Relaxed structures: Ti3InN

A uniaxial stress strained Ti3InN along [001]. Positive strain is tensile. The atoms and the rest of the lattice relaxed, so that the only stress is the imposed one.

Ti3InN (Pm-3m), relaxed in r2SCAN (VASP):
{"group": "Pm-3m", "cell": {"a": 4.188}, "sites": [["In", "1a", 0, 0, 0], ["N", "1b", 0.5, 0.5, 0.5], ["Ti", "3c", 0, 0.5, 0.5]]}

Ti3InN (Pm-3m), relaxed in WC (GPAW):
{"group": "Pm-3m", "cell": {"a": 4.157}, "sites": [["In", "1a", 0, 0, 0], ["N", "1b", 0.5, 0.5, 0.5], ["Ti", "3c", 0, 0.5, 0.5]]}

Ti3InN (Pm-3m), relaxed in MS-PBEl (VASP):
{"group": "Pm-3m", "cell": {"a": 4.194}, "sites": [["In", "1a", 0, 0, 0], ["N", "1b", 0.5, 0.5, 0.5], ["Ti", "3c", 0, 0.5, 0.5]]}

Ti3InN (Pm-3m), relaxed in HSE06 (VASP):
{"group": "Pm-3m", "cell": {"a": 4.163}, "sites": [["In", "1a", 0, 0, 0], ["N", "1b", 0.5, 0.5, 0.5], ["Ti", "3c", 0, 0.5, 0.5]]}

Ti3InN (Pm-3m), relaxed in LDA (SIESTA):
{"group": "Pm-3m", "cell": {"a": 4.123}, "sites": [["In", "1a", 0, 0, 0], ["N", "1b", 0.5, 0.5, 0.5], ["Ti", "3c", 0, 0.5, 0.5]]}

Ti3InN (Pm-3m), -0.8% uniaxial strain along [001], relaxed in r2SCAN (VASP):
{"group": "P4/mmm", "cell": {"a": 4.21, "c": 4.154}, "sites": [["In", "1a", 0, 0, 0], ["N", "1d", 0.5, 0.5, 0.5], ["Ti", "1c", 0.5, 0.5, 0], ["Ti", "2e", 0, 0.5, 0.5]]}

Ti3InN (Pm-3m), -0.8% uniaxial strain along [001], relaxed in PBEsol (Quantum ESPRESSO):
{"group": "P4/mmm", "cell": {"a": 4.165, "c": 4.115}, "sites": [["In", "1a", 0, 0, 0], ["N", "1d", 0.5, 0.5, 0.5], ["Ti", "1c", 0.5, 0.5, 0], ["Ti", "2e", 0, 0.5, 0.5]]}

Ti3InN (Pm-3m), -0.8% uniaxial strain along [001], relaxed in WC (GPAW):
{"group": "P4/mmm", "cell": {"a": 4.174, "c": 4.124}, "sites": [["In", "1a", 0, 0, 0], ["N", "1d", 0.5, 0.5, 0.5], ["Ti", "1c", 0.5, 0.5, 0], ["Ti", "2e", 0, 0.5, 0.5]]}

Ti3InN (Pm-3m), -0.8% uniaxial strain along [001], relaxed in MS-PBEl (VASP):
{"group": "P4/mmm", "cell": {"a": 4.217, "c": 4.16}, "sites": [["In", "1a", 0, 0, 0], ["N", "1d", 0.5, 0.5, 0.5], ["Ti", "1c", 0.5, 0.5, 0], ["Ti", "2e", 0, 0.5, 0.5]]}

Ti3InN (Pm-3m), -0.8% uniaxial strain along [001], relaxed in HSE06 (VASP):
{"group": "P4/mmm", "cell": {"a": 4.192, "c": 4.129}, "sites": [["In", "1a", 0, 0, 0], ["N", "1d", 0.5, 0.5, 0.5], ["Ti", "1c", 0.5, 0.5, 0], ["Ti", "2e", 0, 0.5, 0.5]]}

Ti3InN (Pm-3m), -0.8% uniaxial strain along [001], relaxed in LDA (SIESTA):
{"group": "P4/mmm", "cell": {"a": 4.139, "c": 4.09}, "sites": [["In", "1a", 0, 0, 0], ["N", "1d", 0.5, 0.5, 0.5], ["Ti", "1c", 0.5, 0.5, 0], ["Ti", "2e", 0, 0.5, 0.5]]}

Ti3InN (Pm-3m), -1.6% uniaxial strain along [001], relaxed in r2SCAN (VASP):
{"group": "P4/mmm", "cell": {"a": 4.227, "c": 4.121}, "sites": [["In", "1a", 0, 0, 0], ["N", "1d", 0.5, 0.5, 0.5], ["Ti", "1c", 0.5, 0.5, 0], ["Ti", "2e", 0, 0.5, 0.5]]}

Ti3InN (Pm-3m), -1.6% uniaxial strain along [001], relaxed in MS-PBEl (VASP):
{"group": "P4/mmm", "cell": {"a": 4.234, "c": 4.126}, "sites": [["In", "1a", 0, 0, 0], ["N", "1d", 0.5, 0.5, 0.5], ["Ti", "1c", 0.5, 0.5, 0], ["Ti", "2e", 0, 0.5, 0.5]]}

Ti3InN (Pm-3m), -1.6% uniaxial strain along [001], relaxed in HSE06 (VASP):
{"group": "P4/mmm", "cell": {"a": 4.211, "c": 4.096}, "sites": [["In", "1a", 0, 0, 0], ["N", "1d", 0.5, 0.5, 0.5], ["Ti", "1c", 0.5, 0.5, 0], ["Ti", "2e", 0, 0.5, 0.5]]}

Ti3InN (Pm-3m), -2.4% uniaxial strain along [001], relaxed in r2SCAN (VASP):
{"group": "P4/mmm", "cell": {"a": 4.24, "c": 4.087}, "sites": [["In", "1a", 0, 0, 0], ["N", "1d", 0.5, 0.5, 0.5], ["Ti", "1c", 0.5, 0.5, 0], ["Ti", "2e", 0, 0.5, 0.5]]}

Ti3InN (Pm-3m), -2.4% uniaxial strain along [001], relaxed in PBEsol (Quantum ESPRESSO):
{"group": "P4/mmm", "cell": {"a": 4.192, "c": 4.049}, "sites": [["In", "1a", 0, 0, 0], ["N", "1d", 0.5, 0.5, 0.5], ["Ti", "1c", 0.5, 0.5, 0], ["Ti", "2e", 0, 0.5, 0.5]]}

Ti3InN (Pm-3m), -2.4% uniaxial strain along [001], relaxed in WC (GPAW):
{"group": "P4/mmm", "cell": {"a": 4.201, "c": 4.057}, "sites": [["In", "1a", 0, 0, 0], ["N", "1d", 0.5, 0.5, 0.5], ["Ti", "1c", 0.5, 0.5, 0], ["Ti", "2e", 0, 0.5, 0.5]]}

Ti3InN (Pm-3m), -2.4% uniaxial strain along [001], relaxed in MS-PBEl (VASP):
{"group": "P4/mmm", "cell": {"a": 4.249, "c": 4.093}, "sites": [["In", "1a", 0, 0, 0], ["N", "1d", 0.5, 0.5, 0.5], ["Ti", "1c", 0.5, 0.5, 0], ["Ti", "2e", 0, 0.5, 0.5]]}

Ti3InN (Pm-3m), -2.4% uniaxial strain along [001], relaxed in HSE06 (VASP):
{"group": "P4/mmm", "cell": {"a": 4.223, "c": 4.063}, "sites": [["In", "1a", 0, 0, 0], ["N", "1d", 0.5, 0.5, 0.5], ["Ti", "1c", 0.5, 0.5, 0], ["Ti", "2e", 0, 0.5, 0.5]]}

Ti3InN (Pm-3m), -2.4% uniaxial strain along [001], relaxed in LDA (SIESTA):
{"group": "P4/mmm", "cell": {"a": 4.164, "c": 4.024}, "sites": [["In", "1a", 0, 0, 0], ["N", "1d", 0.5, 0.5, 0.5], ["Ti", "1c", 0.5, 0.5, 0], ["Ti", "2e", 0, 0.5, 0.5]]}

Ti3InN (Pm-3m), -2.4% uniaxial strain along [001], other dimensions held, relaxed in r2SCAN (VASP):
{"group": "P4/mmm", "cell": {"a": 4.188, "c": 4.087}, "sites": [["In", "1a", 0, 0, 0], ["N", "1d", 0.5, 0.5, 0.5], ["Ti", "1c", 0.5, 0.5, 0], ["Ti", "2e", 0, 0.5, 0.5]]}

Ti3InN (Pm-3m), -2.4% uniaxial strain along [001], other dimensions held, relaxed in MS-PBEl (VASP):
{"group": "P4/mmm", "cell": {"a": 4.194, "c": 4.093}, "sites": [["In", "1a", 0, 0, 0], ["N", "1d", 0.5, 0.5, 0.5], ["Ti", "1c", 0.5, 0.5, 0], ["Ti", "2e", 0, 0.5, 0.5]]}
